Relaxed structures from a DFT study of La on B's site in BAs (F-43m)

They can include metastable forms and reference structures, such as a clean host or a free molecule. Learned potentials proposed many of the starting structures, and made any amorphous part.

A periodic cell (As27B26La), relaxed in r2SCAN:
54
Lattice="-7.1767 0 7.1767 0 7.1767 7.1767 -7.1767 7.1767 0" pbc="T T T"
La -7.199 7.206 0.86
As -3.586 3.591 3.53
As -5.98 5.982 3.574
As -8.373 8.376 3.583
B -2.402 2.407 4.748
B -4.773 4.776 4.744
B -7.174 7.178 4.778
As -6.001 3.583 5.906
As -3.583 6.003 5.905
As -10.77 8.355 5.909
As -8.35 10.776 5.91
As -8.378 5.975 5.955
As -5.972 8.381 5.956
B -4.777 2.405 7.01
B -2.403 4.776 7.009
B -7.162 4.781 7.139
B -9.573 7.19 7.14
B -4.777 7.167 7.14
B -7.186 9.576 7.14
As -8.363 3.583 8.317
As -10.77 5.987 8.318
As -5.976 5.98 8.335
As -8.373 8.377 8.335
As -3.578 8.369 8.318
As -10.764 10.767 8.28
As -5.983 10.774 8.316
As -12.569 8.963 8.817
As -8.956 12.572 8.813
B -9.564 4.788 9.524
B -4.792 4.795 9.54
B -7.174 7.179 9.526
B -9.558 9.563 9.538
B -4.784 9.569 9.525
B -7.19 2.465 9.611
B -11.898 7.16 9.6
B -2.457 7.193 9.608
B -7.159 11.897 9.601
As -8.369 5.983 10.717
As -5.978 8.373 10.717
As -10.71 8.365 10.774
As -8.359 10.711 10.774
As -13.166 10.827 10.781
As -10.82 13.167 10.78
B -7.168 4.806 11.928
B -9.557 7.184 11.915
B -4.798 7.171 11.923
B -11.952 9.578 11.948
B -7.181 9.557 11.918
B -9.572 11.953 11.947
As -8.387 8.383 13.033
As -10.763 10.766 13.14
As -13.146 13.158 13.057
B -9.556 9.561 14.283
B -11.966 11.971 14.285

A periodic cell (As27B26La, charge +2), relaxed in r2SCAN:
54
Lattice="-7.1767 0 7.1767 0 7.1767 7.1767 -7.1767 7.1767 0" pbc="T T T"
La -7.179 7.193 0.877
As -3.587 3.591 3.51
As -6.005 6.008 3.539
As -8.346 8.352 3.543
B -2.386 2.393 4.697
B -4.788 4.79 4.695
B -7.175 7.179 4.769
As -5.989 3.629 5.903
As -3.631 5.995 5.899
As -10.72 8.363 5.9
As -8.361 10.731 5.904
As -8.37 5.983 5.957
As -5.982 8.374 5.957
B -4.733 2.439 6.962
B -2.442 4.744 6.963
B -7.161 4.796 7.145
B -9.558 7.19 7.146
B -4.793 7.167 7.146
B -7.189 9.562 7.146
As -8.361 3.596 8.314
As -10.76 5.993 8.315
As -5.983 5.987 8.35
As -8.367 8.37 8.349
As -3.591 8.364 8.315
As -5.989 10.761 8.314
As -10.764 10.766 8.462
As -12.595 8.938 8.665
As -8.933 12.594 8.667
B -9.563 4.792 9.524
B -7.175 7.179 9.543
B -4.788 9.566 9.524
B -7.143 2.484 9.576
B -4.83 4.833 9.609
B -2.472 7.149 9.576
B -11.879 7.209 9.572
B -9.521 9.524 9.607
B -7.206 11.877 9.572
As -8.374 5.98 10.721
As -5.976 8.377 10.72
As -10.713 8.364 10.818
As -8.357 10.712 10.821
As -13.171 10.825 10.825
As -10.816 13.171 10.82
B -7.196 4.816 11.943
B -9.55 7.157 11.931
B -4.803 7.201 11.935
B -7.153 9.545 11.939
B -11.954 9.579 11.968
B -9.574 11.954 11.968
As -8.391 8.383 13.046
As -13.138 13.155 13.056
As -10.764 10.766 13.161
B -9.553 9.555 14.297
B -11.973 11.978 14.298

A periodic cell (As27B26La, charge -2), relaxed in r2SCAN:
54
Lattice="-7.1767 0 7.1767 0 7.1767 7.1767 -7.1767 7.1767 0" pbc="T T T"
La -6.468 6.495 0.189
B -2.47 0.078 2.454
B -0.083 2.476 2.459
As -6.029 6.028 3.547
As -3.615 3.613 3.557
As -8.421 8.42 3.588
B -4.726 0.083 4.79
B -2.437 2.434 4.816
B -0.086 4.739 4.807
B -9.549 4.787 4.769
B -4.821 4.819 4.75
B -7.21 7.213 4.774
B -4.789 9.552 4.771
As -6.011 3.616 5.954
As -8.384 6.006 5.965
As -3.617 6.008 5.953
As -10.794 8.409 5.999
As -6.007 8.386 5.966
As -8.412 10.795 5.999
B -4.78 2.482 7.177
B -7.197 4.81 7.177
B -2.482 4.777 7.178
B -9.57 7.217 7.18
B -4.808 7.197 7.176
B -7.221 9.57 7.179
As -10.751 6.017 8.318
As -6.022 10.756 8.31
As -8.398 3.6 8.353
As -5.996 5.996 8.369
As -8.375 8.378 8.365
As -3.599 8.402 8.351
As -10.796 10.795 8.351
As -8.695 13.056 8.545
As -13.044 8.716 8.569
B -4.811 9.597 9.548
B -9.592 4.809 9.556
B -4.806 4.805 9.578
B -11.943 7.242 9.586
B -7.186 7.184 9.593
B -9.581 9.581 9.556
B -7.246 11.947 9.581
As -8.383 5.982 10.768
As -10.749 8.365 10.763
As -5.981 8.383 10.763
As -13.228 10.77 10.767
As -8.362 10.75 10.758
As -10.76 13.221 10.756
B -9.567 7.2 11.96
B -7.199 9.565 11.958
As -12.572 12.582 12.521
As -8.304 8.3 13.139
As -10.653 10.657 13.119
B -9.496 9.499 14.334
B -11.786 11.798 14.321

A periodic cell (As27B26La, charge -2, atomic moments summing to 0.9 μB), relaxed in r2SCAN:
54
Lattice="-7.1767 0 7.1767 0 7.1767 7.1767 -7.1767 7.1767 0" pbc="T T T"
B -0.11 2.399 2.418
B -2.4 4.786 2.386
B -4.719 7.157 2.493
As -3.616 3.595 3.563
As -6.023 5.995 3.552
As -8.418 8.362 3.55
B -4.746 0.072 4.726
B -2.404 2.407 4.77
B -4.83 4.798 4.765
B -0.125 4.773 4.785
B -7.209 7.19 4.772
B -2.413 7.197 4.804
B -4.808 9.574 4.81
As -6.022 3.59 5.942
As -10.77 8.398 5.949
As -8.387 5.99 5.962
As -3.632 5.998 5.95
As -6.018 8.381 5.97
As -8.427 10.79 5.979
B -4.775 2.447 7.095
B -7.197 4.79 7.168
B -2.459 4.798 7.153
B -9.578 7.198 7.169
B -4.821 7.189 7.169
B -7.212 9.587 7.172
B -4.727 11.881 7.194
La -13.488 7.114 7.338
As -8.395 3.571 8.341
As -3.611 8.389 8.344
As -10.784 10.817 8.338
As -6.016 10.777 8.342
As -10.75 5.99 8.358
As -6.014 5.993 8.357
As -8.384 8.394 8.363
As -8.542 13.126 8.382
As -12.642 8.975 8.954
B -4.82 9.578 9.546
B -7.235 11.985 9.536
B -4.834 4.806 9.577
B -7.201 7.189 9.576
B -2.444 7.189 9.559
B -9.589 9.594 9.566
As -6.005 8.399 10.749
As -8.377 10.78 10.734
As -10.773 13.194 10.718
As -8.414 6.001 10.763
As -10.73 8.38 10.82
As -13.253 10.781 10.785
B -7.234 9.582 11.942
B -9.581 11.972 11.944
As -12.704 12.646 12.596
As -8.391 8.364 13.115
As -10.729 10.723 13.154
B -9.566 9.544 14.329

A periodic cell (As27B26La, charge -1, atomic moments summing to 0.5 μB), relaxed in r2SCAN:
54
Lattice="-7.1767 0 7.1767 0 7.1767 7.1767 -7.1767 7.1767 0" pbc="T T T"
La -6.524 6.528 0.256
B -2.464 0.077 2.449
B -0.074 2.47 2.447
As -3.608 3.61 3.564
As -6.024 6.024 3.556
As -8.406 8.41 3.579
B -4.744 0.078 4.777
B -2.424 2.425 4.798
B -9.555 4.793 4.771
B -4.815 4.815 4.751
B -0.077 4.75 4.78
B -7.207 7.209 4.775
B -4.793 9.558 4.772
As -6.007 3.615 5.949
As -3.614 6.007 5.949
As -8.382 5.999 5.965
As -10.786 8.407 5.989
As -5.998 8.383 5.965
As -8.404 10.788 5.989
B -4.768 2.484 7.157
B -7.19 4.806 7.173
B -2.478 4.768 7.156
B -9.57 7.21 7.17
B -4.804 7.191 7.173
B -7.21 9.569 7.17
As -8.392 3.598 8.349
As -10.748 6.007 8.33
As -3.596 8.395 8.349
As -6.008 10.747 8.327
As -10.793 10.796 8.34
As -5.993 5.994 8.366
As -8.379 8.381 8.367
As -12.999 8.739 8.577
As -8.73 13.003 8.573
B -9.583 4.802 9.558
B -4.804 4.807 9.572
B -11.937 7.238 9.587
B -7.185 7.185 9.58
B -9.584 9.586 9.554
B -4.801 9.586 9.556
B -7.239 11.936 9.585
As -8.388 5.99 10.763
As -10.746 8.372 10.768
As -5.988 8.387 10.762
As -8.37 10.747 10.767
As -13.22 10.772 10.762
As -10.765 13.22 10.759
B -9.567 7.203 11.962
B -7.202 9.565 11.963
As -12.617 12.622 12.552
As -8.314 8.308 13.145
As -10.669 10.672 13.123
B -9.508 9.511 14.331
B -11.816 11.818 14.321

A periodic cell (As27B26La, charge +1, atomic moments summing to 0.6 μB), relaxed in r2SCAN:
54
Lattice="-7.1767 0 7.1767 0 7.1767 7.1767 -7.1767 7.1767 0" pbc="T T T"
La -7.183 7.199 0.865
As -3.587 3.591 3.521
As -5.991 5.994 3.559
As -8.36 8.365 3.564
B -2.395 2.4 4.724
B -4.78 4.782 4.722
B -7.175 7.178 4.775
As -5.993 3.603 5.905
As -3.603 5.996 5.903
As -10.749 8.362 5.904
As -8.358 10.756 5.907
As -8.374 5.979 5.957
As -5.977 8.378 5.957
B -4.751 2.427 6.993
B -2.427 4.754 6.994
B -7.16 4.788 7.141
B -9.566 7.193 7.142
B -4.784 7.165 7.142
B -7.19 9.57 7.142
As -8.36 3.591 8.316
As -10.764 5.992 8.317
As -5.978 5.982 8.344
As -8.372 8.375 8.344
As -3.586 8.365 8.317
As -5.988 10.767 8.316
As -10.765 10.766 8.371
As -12.588 8.944 8.737
As -8.941 12.587 8.739
B -9.564 4.789 9.523
B -7.175 7.179 9.534
B -4.785 9.569 9.524
B -7.167 2.476 9.596
B -4.809 4.812 9.576
B -11.887 7.185 9.59
B -2.465 7.172 9.595
B -9.542 9.545 9.575
B -7.182 11.886 9.591
As -8.373 5.981 10.718
As -5.976 8.376 10.718
As -10.714 8.363 10.795
As -8.358 10.713 10.796
As -13.169 10.824 10.8
As -10.816 13.171 10.798
B -7.181 4.807 11.931
B -9.557 7.171 11.92
B -4.797 7.186 11.925
B -7.168 9.554 11.925
B -11.953 9.58 11.959
B -9.574 11.954 11.958
As -8.394 8.388 13.031
As -13.137 13.151 13.045
As -10.764 10.767 13.153
B -9.555 9.558 14.291
B -11.97 11.975 14.292

A periodic cell (As64B63La), relaxed in r2SCAN:
128
Lattice="-9.5689 0 9.5689 0 9.5689 9.5689 -9.5689 9.5689 0" pbc="T T T"
B -2.377 2.381 0.004
B -4.765 4.764 0.005
La -9.096 9.004 0.585
B -4.797 2.403 2.398
B -7.185 4.796 2.397
B -2.406 4.804 2.397
B -4.804 7.191 2.393
B -2.493 0.042 2.489
B -0.026 2.514 2.49
As -3.6 3.602 3.591
As -5.994 5.995 3.589
As -8.396 8.399 3.617
As -10.769 10.785 3.602
B -4.795 0.022 4.795
B -7.184 2.405 4.781
B -2.405 2.408 4.794
B -9.577 4.751 4.832
B -4.796 4.798 4.786
B -0.019 4.794 4.791
B -11.978 7.181 4.812
B -7.186 7.186 4.788
B -2.406 7.187 4.78
B -9.588 9.589 4.807
B -4.764 9.579 4.82
B -7.182 11.979 4.808
As -5.991 3.602 5.981
As -8.384 5.987 5.987
As -3.6 5.993 5.982
As -10.777 8.38 5.997
As -5.987 8.384 5.987
As -13.166 10.778 5.986
As -8.378 10.778 5.996
As -10.774 13.167 5.985
B -7.093 0.033 7.077
B -0.026 7.094 7.07
B -9.576 2.373 7.211
B -4.787 2.408 7.175
B -11.957 4.776 7.196
B -7.184 4.802 7.179
B -2.405 4.789 7.176
B -14.347 7.182 7.177
B -9.576 7.185 7.187
B -4.798 7.185 7.181
B -11.97 9.582 7.184
B -7.183 9.576 7.187
B -2.376 9.581 7.204
B -9.581 11.969 7.184
B -4.775 11.958 7.195
B -7.182 14.346 7.175
As -8.377 3.607 8.374
As -10.769 5.987 8.384
As -5.988 5.989 8.377
As -13.16 8.382 8.376
As -8.378 8.379 8.381
As -3.6 8.381 8.374
As -15.55 10.781 8.372
As -10.772 10.773 8.38
As -5.982 10.768 8.385
As -13.165 13.166 8.375
As -8.379 13.157 8.375
As -10.77 15.55 8.368
B -2.495 7.093 9.542
B -7.094 2.506 9.551
B -9.57 4.796 9.581
B -4.795 4.787 9.561
B -11.967 7.187 9.575
B -7.182 7.184 9.576
B -14.351 9.591 9.563
B -9.575 9.576 9.575
B -4.79 9.571 9.582
B -11.969 11.969 9.571
B -7.184 11.966 9.576
B -9.588 14.346 9.564
As -15.551 8.404 10.749
As -10.778 3.611 10.774
As -13.169 5.993 10.767
As -8.377 5.992 10.774
As -10.771 8.381 10.772
As -5.989 8.379 10.774
As -13.159 10.777 10.772
As -8.379 10.771 10.772
As -3.599 10.78 10.772
As -15.504 13.214 10.762
As -10.777 13.157 10.773
As -5.987 13.165 10.768
As -13.217 15.5 10.754
As -8.396 15.536 10.753
As -17.663 11.215 11.056
As -11.273 17.563 11.157
B -7.178 4.803 11.972
B -9.576 7.185 11.967
B -4.798 7.182 11.97
B -16.688 9.647 12.035
B -11.967 9.578 11.966
B -7.183 9.577 11.967
B -14.347 11.976 11.971
B -9.576 11.966 11.967
B -11.979 14.34 11.971
B -9.633 16.658 12.063
As -10.775 5.991 13.161
As -13.169 8.386 13.16
As -8.377 8.38 13.161
As -15.504 10.787 13.218
As -10.769 10.769 13.167
As -5.988 10.775 13.163
As -17.956 13.221 13.218
As -13.156 13.152 13.18
As -8.384 13.165 13.164
As -10.789 15.485 13.236
As -15.551 15.557 13.167
As -13.216 17.967 13.22
B -7.179 7.182 14.351
B -9.571 9.572 14.357
B -11.957 11.956 14.379
B -14.355 14.356 14.366
As -10.779 8.379 15.543
As -8.377 10.78 15.545
As -17.956 15.505 15.502
As -15.505 17.959 15.507
As -13.141 10.756 15.58
As -10.756 13.134 15.588
As -15.542 13.155 15.567
As -13.156 15.543 15.569
As -17.668 17.671 17.509
As -15.505 15.505 17.934
As -10.735 10.735 17.989
As -13.141 13.143 17.964
B -16.689 16.689 19.073

A periodic cell (As64B63La, charge +2), relaxed in r2SCAN:
128
Lattice="-9.5689 0 9.5689 0 9.5689 9.5689 -9.5689 9.5689 0" pbc="T T T"
B -4.786 4.787 0.014
La -9.533 9.531 0.823
B -4.785 2.389 2.4
B -7.183 4.788 2.4
B -2.388 4.786 2.4
B -4.787 7.183 2.4
As -3.589 3.59 3.584
As -5.981 5.982 3.585
As -8.389 8.389 3.625
As -10.75 10.75 3.619
B -4.81 0.016 4.817
B -7.175 2.397 4.782
B -2.399 2.4 4.783
B -9.554 4.756 4.823
B -4.785 4.786 4.781
B -0.016 4.809 4.816
B -11.973 7.166 4.835
B -7.17 7.171 4.785
B -2.396 7.175 4.782
B -9.57 9.57 4.828
B -4.756 9.555 4.822
B -7.165 11.973 4.835
As -5.979 3.592 5.974
As -8.376 5.986 5.986
As -3.592 5.98 5.974
As -10.77 8.369 6.014
As -5.986 8.376 5.986
As -13.151 10.763 5.984
As -8.368 10.77 6.014
As -10.763 13.152 5.984
B -7.153 0.012 7.143
B -0.012 7.152 7.141
B -9.561 2.409 7.155
B -4.774 2.4 7.164
B -11.957 4.778 7.204
B -7.17 4.796 7.166
B -2.399 4.775 7.164
B -14.36 7.183 7.203
B -9.565 7.176 7.194
B -4.795 7.171 7.166
B -11.963 9.575 7.193
B -7.175 9.565 7.194
B -2.409 9.561 7.154
B -9.574 11.964 7.193
B -4.777 11.958 7.203
B -7.182 14.361 7.203
As -8.373 3.615 8.358
As -10.763 5.984 8.389
As -5.989 5.989 8.367
As -13.154 8.376 8.389
As -8.373 8.373 8.387
As -3.614 8.373 8.358
As -15.522 10.766 8.356
As -10.765 10.766 8.387
As -5.983 10.764 8.389
As -13.149 13.15 8.365
As -8.375 13.156 8.389
As -10.765 15.523 8.356
B -7.068 2.502 9.491
B -4.784 4.785 9.521
B -2.501 7.067 9.49
B -9.556 4.793 9.576
B -11.958 7.181 9.583
B -7.176 7.177 9.577
B -14.345 9.584 9.576
B -9.569 9.57 9.581
B -4.792 9.557 9.576
B -11.962 11.962 9.576
B -7.18 11.959 9.583
B -9.583 14.346 9.576
As -10.754 3.596 10.761
As -13.157 5.984 10.771
As -8.371 5.991 10.777
As -15.545 8.39 10.761
As -10.763 8.376 10.777
As -5.99 8.372 10.777
As -13.148 10.768 10.777
As -8.375 10.764 10.777
As -3.595 10.754 10.761
As -10.768 13.148 10.777
As -15.472 13.235 10.779
As -5.984 13.157 10.771
As -13.234 15.472 10.779
As -8.39 15.546 10.761
As -17.402 11.31 11.168
As -11.312 17.401 11.169
B -7.168 4.814 11.98
B -9.568 7.181 11.972
B -4.814 7.168 11.98
B -16.665 9.599 12.037
B -11.958 9.571 11.972
B -7.18 9.569 11.972
B -19.117 12.037 12.028
B -14.324 11.97 11.982
B -9.57 11.959 11.972
B -11.97 14.324 11.982
B -9.599 16.665 12.038
B -12.038 19.116 12.029
As -10.766 5.985 13.163
As -13.154 8.374 13.163
As -8.375 8.375 13.168
As -10.763 10.764 13.169
As -5.984 10.766 13.163
As -13.148 13.148 13.196
As -17.92 13.224 13.245
As -8.374 13.155 13.163
As -15.558 15.558 13.193
As -13.225 17.92 13.246
As -15.478 10.787 13.251
As -10.787 15.478 13.251
B -7.186 7.187 14.374
B -9.569 9.57 14.358
B -11.95 11.951 14.378
B -14.354 14.354 14.378
As -10.771 8.37 15.542
As -8.369 10.772 15.541
As -13.16 10.762 15.566
As -15.54 13.167 15.593
As -10.761 13.16 15.566
As -17.944 15.541 15.557
As -13.167 15.54 15.593
As -15.541 17.945 15.558
As -10.818 10.818 17.838
As -17.879 17.878 17.8
As -13.164 13.164 17.971
As -15.546 15.547 17.969
B -11.96 11.961 19.127
B -16.752 16.753 19.124

A periodic cell (As64B63La, charge +1, atomic moments summing to 0.7 μB), relaxed in r2SCAN:
128
Lattice="-9.5689 0 9.5689 0 9.5689 9.5689 -9.5689 9.5689 0" pbc="T T T"
B -4.75 4.755 0.017
B -4.792 2.411 2.411
B -7.171 4.791 2.416
B -2.405 4.813 2.407
B -4.799 7.192 2.399
B -2.476 0.084 2.5
As -3.596 3.611 3.601
As -5.988 6.001 3.598
As -8.402 8.399 3.611
As -10.764 10.807 3.623
B -4.787 0.052 4.804
B -7.176 2.414 4.794
B -2.402 2.425 4.809
B -9.566 4.747 4.848
B -4.79 4.807 4.796
B -0.017 4.791 4.789
B -11.972 7.178 4.83
B -7.186 7.19 4.791
B -2.4 7.192 4.791
B -9.589 9.59 4.81
B -4.789 9.576 4.8
B -7.186 11.969 4.801
As -5.984 3.614 5.991
As -8.381 5.995 5.994
As -3.595 6.004 5.992
As -10.773 8.384 6.007
As -5.992 8.387 5.993
As -13.158 10.792 5.999
As -8.379 10.776 6.001
As -10.768 13.178 6.001
B -7.077 0.087 7.096
B -9.572 2.389 7.214
B -4.776 2.428 7.185
B -11.953 4.777 7.205
B -7.181 4.812 7.184
B -2.399 4.81 7.187
B -14.334 7.18 7.186
B -9.574 7.188 7.196
B -4.796 7.191 7.19
B -11.967 9.587 7.19
B -7.183 9.58 7.196
B -2.403 9.59 7.186
B -9.579 11.971 7.191
B -4.778 11.96 7.198
B -7.176 14.337 7.18
As -8.374 3.622 8.379
As -10.768 5.991 8.392
As -5.99 5.997 8.384
As -13.154 8.384 8.383
As -8.377 8.382 8.389
As -3.602 8.392 8.383
As -15.529 10.807 8.387
As -10.769 10.773 8.388
As -5.981 10.77 8.392
As -13.154 13.179 8.387
As -8.373 13.152 8.384
As -10.755 15.558 8.396
B -11.943 2.392 9.581
B -7.112 2.504 9.565
B -9.571 4.804 9.588
B -4.801 4.788 9.567
B -2.473 7.13 9.564
B -11.965 7.191 9.583
B -7.181 7.19 9.586
B -14.348 9.592 9.568
B -9.572 9.579 9.584
B -4.788 9.579 9.595
B -11.967 11.97 9.578
B -7.179 11.965 9.587
B -9.579 14.338 9.581
La -9.26 18.402 9.961
As -10.779 3.621 10.784
As -13.165 5.995 10.773
As -8.376 5.997 10.782
As -15.55 8.402 10.753
As -10.768 8.384 10.778
As -5.989 8.384 10.783
As -13.158 10.776 10.779
As -8.376 10.772 10.782
As -3.597 10.792 10.78
As -15.519 13.205 10.781
As -10.775 13.151 10.786
As -5.98 13.164 10.777
As -13.22 15.499 10.781
As -8.384 15.518 10.771
As -17.803 11.088 10.91
As -11.335 17.51 11.291
B -9.582 2.5 12.037
B -7.179 4.804 11.978
B -9.573 7.192 11.975
B -4.807 7.187 11.985
B -16.747 9.63 11.978
B -11.963 9.579 11.973
B -7.178 9.583 11.979
B -14.358 11.967 11.974
B -9.57 11.965 11.979
B -11.979 14.331 11.987
B -9.613 16.65 12.087
As -10.772 5.998 13.168
As -13.166 8.388 13.164
As -8.374 8.385 13.168
As -15.544 10.773 13.185
As -10.767 10.771 13.175
As -5.987 10.785 13.171
As -13.165 13.143 13.187
As -17.945 13.205 13.206
As -8.379 13.164 13.176
As -15.554 15.554 13.177
As -13.22 17.963 13.242
As -10.786 15.466 13.262
B -7.175 7.19 14.357
B -9.564 9.578 14.366
B -11.96 11.957 14.382
B -14.355 14.355 14.374
As -17.945 15.507 15.511
As -15.488 17.964 15.51
As -10.776 8.393 15.553
As -13.166 10.762 15.562
As -8.376 10.792 15.553
As -15.544 13.146 15.564
As -10.759 13.135 15.593
As -13.151 15.538 15.579
B -9.585 7.134 16.679
As -17.493 17.588 17.44
As -15.481 15.48 17.938
As -10.766 10.757 17.957
As -13.137 13.139 17.967
B -16.655 16.671 19.106

A periodic cell (As27B26La, charge +2), relaxed in HSE06:
54
Lattice="-7.1767 0 7.1767 0 7.1767 7.1767 -7.1767 7.1767 0" pbc="T T T"
La -7.177 7.192 0.912
As -3.587 3.591 3.512
As -6.007 6.011 3.54
As -8.345 8.348 3.543
B -2.385 2.392 4.697
B -4.79 4.79 4.696
B -7.175 7.179 4.772
As -5.993 3.631 5.901
As -3.635 5.997 5.897
As -10.717 8.361 5.898
As -8.358 10.727 5.901
As -8.371 5.982 5.952
As -5.98 8.376 5.952
B -4.728 2.445 6.962
B -2.448 4.737 6.961
B -7.164 4.797 7.146
B -9.558 7.188 7.146
B -4.793 7.17 7.146
B -7.187 9.561 7.147
As -8.361 3.596 8.313
As -10.758 5.992 8.315
As -5.986 5.991 8.344
As -8.365 8.367 8.344
As -3.591 8.365 8.315
As -5.989 10.762 8.313
As -10.765 10.767 8.469
As -12.584 8.95 8.665
As -8.945 12.583 8.664
B -9.563 4.79 9.525
B -7.175 7.179 9.545
B -4.787 9.568 9.525
B -7.142 2.482 9.574
B -4.832 4.836 9.607
B -2.47 7.146 9.573
B -11.881 7.211 9.57
B -9.52 9.523 9.606
B -7.209 11.879 9.571
As -8.375 5.98 10.719
As -5.975 8.378 10.719
As -10.714 8.362 10.815
As -8.356 10.712 10.818
As -13.171 10.824 10.82
As -10.815 13.172 10.817
B -7.196 4.815 11.944
B -9.55 7.157 11.933
B -4.803 7.2 11.936
B -7.155 9.544 11.941
B -11.952 9.581 11.966
B -9.575 11.954 11.966
As -8.39 8.38 13.051
As -13.14 13.156 13.058
As -10.763 10.767 13.163
B -9.552 9.555 14.299
B -11.973 11.979 14.299

A periodic cell (As27B26La, charge +1, net moment 1 μB), relaxed in HSE06:
54
Lattice="-7.1767 0 7.1767 0 7.1767 7.1767 -7.1767 7.1767 0" pbc="T T T"
La -7.181 7.195 0.896
As -3.587 3.591 3.524
As -5.996 5.998 3.558
As -8.356 8.361 3.562
B -2.392 2.399 4.726
B -4.783 4.784 4.723
B -7.175 7.179 4.777
As -6 3.608 5.906
As -8.375 5.979 5.949
As -3.609 6.002 5.904
As -10.743 8.356 5.905
As -5.974 8.38 5.95
As -8.351 10.751 5.908
B -4.754 2.424 6.993
B -2.421 4.759 6.992
B -7.168 4.789 7.143
B -9.566 7.186 7.144
B -4.785 7.171 7.143
B -7.183 9.569 7.143
As -8.364 3.59 8.316
As -10.765 5.989 8.317
As -5.983 5.987 8.333
As -8.368 8.371 8.332
As -3.585 8.367 8.318
As -5.986 10.767 8.316
As -10.764 10.768 8.354
As -12.575 8.958 8.75
As -8.953 12.576 8.751
B -9.565 4.789 9.527
B -7.175 7.179 9.532
B -4.785 9.568 9.527
B -7.166 2.472 9.594
B -4.809 4.812 9.563
B -11.891 7.186 9.589
B -2.462 7.171 9.594
B -9.542 9.545 9.562
B -7.183 11.888 9.59
As -8.37 5.982 10.716
As -5.979 8.374 10.716
As -10.708 8.364 10.792
As -8.359 10.708 10.794
As -13.167 10.829 10.798
As -10.822 13.17 10.795
B -7.181 4.811 11.936
B -9.552 7.17 11.925
B -4.801 7.187 11.929
B -7.169 9.549 11.931
B -11.952 9.579 11.951
B -9.573 11.955 11.951
As -8.388 8.379 13.046
As -10.762 10.767 13.147
As -13.142 13.158 13.057
B -9.555 9.558 14.292
B -11.97 11.975 14.292

A periodic cell (As27B26La), relaxed in HSE06:
54
Lattice="-7.1767 0 7.1767 0 7.1767 7.1767 -7.1767 7.1767 0" pbc="T T T"
La -7.194 7.201 0.881
As -3.587 3.59 3.532
As -5.984 5.986 3.569
As -8.368 8.374 3.577
B -2.399 2.404 4.747
B -4.778 4.779 4.743
B -7.175 7.178 4.778
As -6.003 3.587 5.909
As -8.38 5.974 5.95
As -3.586 6.003 5.907
As -10.767 8.355 5.91
As -5.97 8.383 5.949
As -8.349 10.773 5.911
B -4.775 2.408 7.014
B -2.403 4.776 7.014
B -7.166 4.783 7.14
B -9.572 7.187 7.14
B -4.778 7.169 7.139
B -7.184 9.574 7.139
As -8.364 3.584 8.317
As -10.77 5.987 8.319
As -5.976 5.981 8.331
As -8.373 8.377 8.33
As -3.58 8.367 8.319
As -10.764 10.768 8.271
As -5.984 10.772 8.317
As -12.558 8.974 8.827
As -8.967 12.562 8.825
B -9.565 4.787 9.527
B -4.791 4.795 9.537
B -7.175 7.178 9.524
B -9.559 9.563 9.534
B -4.784 9.568 9.526
B -7.186 2.465 9.608
B -11.898 7.164 9.599
B -2.454 7.192 9.606
B -7.162 11.896 9.6
As -8.368 5.983 10.717
As -5.981 8.372 10.716
As -10.708 8.362 10.772
As -8.358 10.708 10.773
As -13.167 10.829 10.779
As -10.822 13.171 10.777
B -7.167 4.806 11.93
B -9.556 7.183 11.918
B -4.798 7.173 11.925
B -11.951 9.579 11.942
B -7.181 9.556 11.922
B -9.573 11.954 11.942
As -8.39 8.384 13.035
As -10.762 10.766 13.137
As -13.142 13.156 13.056
B -9.558 9.561 14.286
B -11.965 11.969 14.287

A periodic cell (As27B26La, charge -2), relaxed in HSE06:
54
Lattice="-7.1767 0 7.1767 0 7.1767 7.1767 -7.1767 7.1767 0" pbc="T T T"
La -6.455 6.473 0.18
B -2.469 0.085 2.454
B -0.085 2.477 2.457
As -6.031 6.03 3.547
As -3.616 3.616 3.566
As -8.422 8.426 3.595
B -4.719 0.079 4.794
B -2.438 2.436 4.825
B -0.083 4.731 4.805
B -9.549 4.784 4.764
B -4.824 4.824 4.755
B -7.212 7.213 4.774
B -4.785 9.552 4.767
As -6.01 3.616 5.955
As -8.39 6.008 5.962
As -3.617 6.009 5.956
As -10.793 8.408 6.007
As -6.009 8.391 5.962
As -8.409 10.794 6.006
B -4.781 2.483 7.183
B -7.199 4.812 7.174
B -2.482 4.777 7.182
B -9.57 7.215 7.182
B -4.811 7.2 7.174
B -7.218 9.57 7.181
As -10.756 6.01 8.319
As -3.601 8.405 8.348
As -6.013 10.76 8.312
As -8.402 3.604 8.35
As -6 6 8.369
As -8.377 8.38 8.369
As -10.799 10.798 8.354
As -8.697 13.061 8.548
As -13.057 8.71 8.561
B -9.592 4.81 9.56
B -4.81 4.81 9.582
B -11.957 7.238 9.575
B -7.187 7.186 9.599
B -9.584 9.584 9.555
B -4.809 9.597 9.553
B -7.24 11.958 9.571
As -8.356 10.752 10.747
As -8.383 5.981 10.776
As -10.753 8.359 10.751
As -5.978 8.384 10.77
As -13.229 10.763 10.763
As -10.753 13.224 10.754
B -9.571 7.204 11.959
B -7.203 9.567 11.958
As -12.554 12.564 12.509
As -8.3 8.294 13.136
As -10.652 10.656 13.122
B -9.491 9.496 14.327
B -11.786 11.796 14.324
